Crystal record: In7As3Sb4 (Cm)

The starting structure is that of InSb (F-43m), with 3/7 of the Sb replaced by As in one ordered arrangement.

Method
We optimised the atoms and lattice with plane-wave r2SCAN in our DFT code, keeping the symmetry. For comparison we relaxed it with PBEsol (our DFT code) and the machine-learned potential PET-OMAD-S.

Computing times, on virtual CPUs of a shared Intel Xeon (Granite Rapids) server
Method | k-points | One run
r2SCAN (our DFT code) | 6×6×3 | 3.1 min on 8 CPUs
r2SCAN (VASP) | 6×6×3 | not given
PBEsol (our DFT code) | 6×6×3 | 4.3 min on 2 CPUs
r2SCAN+D4 (our DFT code) | 6×6×3 | 5.2 min on 2 CPUs
PET-OMAD-S | n/a | under 1 s on 1 CPU
One run is the wall time to compute the 14-atom cell from scratch, at fixed geometry with those k-points, plus any analysis of its bands, orbitals and charges, which differs between methods.

Structure
The crystal is monoclinic (Cm). Its primitive cell in POSCAR format:
In7As3Sb4
1.0
0 -4.505 0
-9.7786 2.2525 -0.0098
4.1071 0 -10.2327
As In Sb
3 7 4
Direct
0.0048 0.0096 0.259
0.7147 0.4294 0.3924
0.4242 0.8483 0.5277
0.9983 0.9966 0.0142
0.8557 0.7114 0.5561
0.7178 0.4355 0.1544
0.5601 0.1202 0.7064
0.4399 0.8798 0.2975
0.2816 0.5631 0.8531
0.1459 0.2918 0.4194
0.8567 0.7133 0.8147
0.5716 0.1432 0.9704
0.2927 0.5853 0.1152
0.1362 0.2724 0.6694

Properties
Property | r2SCAN | PBEsol | PET-OMAD-S
Formation energy (eV/atom) | −0.290 | −0.111 | −0.114
Volume per atom (Å³) | 32.21 | 31.73 | 31.72
Bulk modulus (GPa) | n/a | n/a | 45

It has no band gap in r2SCAN.

Stability
At 0 K, PET-OMAD-S finds no imaginary vibration in a supercell of 56 atoms.